Crystal record: Ti4MnAu3 (P4/mmm)

Ti4MnAu3 was derived from Ti4MnCu3 (P4/mmm) by replacing Cu by Au.

Method
Our DFT code relaxed the cell in r2SCAN, with our DFT code's soft PAW datasets, plane waves to 500 eV, Gaussian smearing of 0.1 eV. That geometry also served for the hybrid HSE06 (our DFT code). A copy was also relaxed with PBEsol (VASP) and the machine-learned potential MACE-MPA-0.

Computing times, on virtual CPUs of a shared AMD EPYC server
Method | k-points | One run
r2SCAN (our DFT code) | 12×12×3 | 2.9 min on 2 CPUs
r2SCAN (GPAW) | 12×12×3 | not given
PBEsol (VASP) | 12×12×3 | not given
MS0 (VASP) | 12×12×3 | not given
r2SCAN+rVV10 (our DFT code) | 12×12×3 | 1.9 min on 1 CPU
HSE06 (our DFT code) | 10×10×3 | 93 s on 12 CPUs
MACE-MPA-0 | n/a | under 1 s on 1 CPU
PBEsol+DMFT (w2dynamics) | 12×12×2 | not given
One run is the wall time to compute the 8-atom cell from scratch, at fixed geometry with those k-points, plus any analysis of its bands, orbitals and charges, which differs between methods. DMFT's k-points and times are for primitive cells, which can have fewer atoms, and one run covers its bands and all the iterations of its loop.

r2SCAN tends to overstate a metal's moments. The formation energy's elemental references include antiferromagnetic fcc Mn. HSE06 tends to make a metal's bands too wide and its moments too large, so a GGA is often nearer to measurement. The density of states is a broadened average over interpolated bands, and can be 20% or more from the value at the Fermi level itself. The spins were started parallel, and another order may lie lower.

Structure
The crystal is tetragonal (P4/mmm). Its primitive cell in fractional coordinates:
a, b, c = 2.995, 2.995, 14.239 Å; α, β, γ = 90°, 90°, 90°
Ti 0 0 0.0994
Ti 0 0 0.9006
Ti 0 0 0.3655
Ti 0 0 0.6345
Mn 0.5 0.5 0
Au 0.5 0.5 0.5
Au 0.5 0.5 0.2289
Au 0.5 0.5 0.7711

Properties
Property | r2SCAN | HSE06 | PBEsol | MACE-MPA-0
Formation energy (eV/atom) | −0.386 | n/a | −0.411 | −0.359
Spin moment per atom (μB) | 0.23 | 0.21 | 0.10 | n/a
Volume per atom (Å³) | 15.96 | n/a | 15.49 | 16.19
Bulk modulus (GPa) | n/a | n/a | n/a | 127
Density of states at E_F (states/eV per atom) | 0.68 | 0.43 | 0.92 | n/a

It has no band gap in r2SCAN, and the states at the Fermi level are mainly Ti d. It has none in HSE06 either. Dynamical mean-field theory (PBEsol+DMFT in w2dynamics; U = 6 eV and J = 0.76 eV on Mn d; U = 3.7 eV and J = 0.57 eV on Ti d) describes the paramagnet at 600 K. Such results depend on U and J. The paramagnet is a Fermi liquid. It has a mass enhancement of 1.4 and no large unscreened d moment.

Stability
At 0 K, MACE-MPA-0 finds no imaginary vibration in a supercell of 32 atoms.